Ge2PtSe3S3 (Cm)

Ge2PtSe3S3 was built from Sn2PtS6 (C2/m; itself made from SnS2 by substitution) by replacing Sn by Ge, then replacing 50% of the S by Se in an ordered pattern.

How was it computed?
We optimised the atoms and lattice with plane-wave r2SCAN+rVV10 in our DFT code, keeping the symmetry. We then ran the hybrid HSE06 (our DFT code) on the result.

Computing times, on virtual CPUs of a shared AMD EPYC server
Method | k-points | One run
r2SCAN+rVV10 (our DFT code) | 10×10×4 | 2.8 min on 2 CPUs
rSCAN (VASP) | 10×10×4 | not given
r2SCAN-L (VASP) | 10×10×4 | not given
HISS (our DFT code) | 5×5×3 | 94 s on 2 CPUs
HSE06 (our DFT code) | 5×5×3 | 92 s on 2 CPUs
One run is the wall time to compute the 9-atom cell from scratch, at fixed geometry with those k-points, plus any analysis of its bands, orbitals and charges, which differs between methods.

Spin-orbit coupling is left out of the properties listed below, though the crystal holds Pt. The formation energy's elemental references include the S8 molecule.

What does the calculation predict?
Property | Method and value
Band gap (eV) | r2SCAN+rVV10 gives 0.57, HSE06 gives 0.98
Formation energy (eV/atom) | r2SCAN+rVV10 gives −0.374
Volume per atom (Å³) | r2SCAN+rVV10 gives 21.33
Harmonic-mean electron mass (m_e) | r2SCAN+rVV10 gives 0.446

In r2SCAN+rVV10 the gap is indirect; the valence edge is mainly Se p. rVV10 in our DFT code disagrees on the band gap, giving 0.24 eV. LDA in the program VASP disagrees on the band gap, giving 0.26 eV.

What is known of its stability?
At 0 K, r2SCAN+rVV10 finds no imaginary vibration at the zone centre. Its r2SCAN+rVV10 energy of mixing from Ge2PtS6 and Ge2PtSe6 in the C2/m structure is +16 meV/atom.

Where are the atoms?
The crystal is monoclinic (Cm). Its primitive cell in JSON:
{"lattice_angstrom": [[0.0, -3.5495, 0.0], [-6.6217, 1.7747, 0.0327], [2.5433, 0.0, -8.1794]], "species": ["S", "S", "S", "Se", "Se", "Se", "Ge", "Ge", "Pt"], "fractional": [[0.5155, 0.0309, 0.3189], [0.8559, 0.7118, 0.9818], [0.4867, 0.9735, 0.6759], [0.1345, 0.2689, 0.0237], [0.1977, 0.3954, 0.641], [0.8068, 0.6136, 0.3613], [0.3306, 0.6611, 0.1648], [0.6706, 0.3412, 0.8343], [0.0018, 0.0036, 0.4984]]}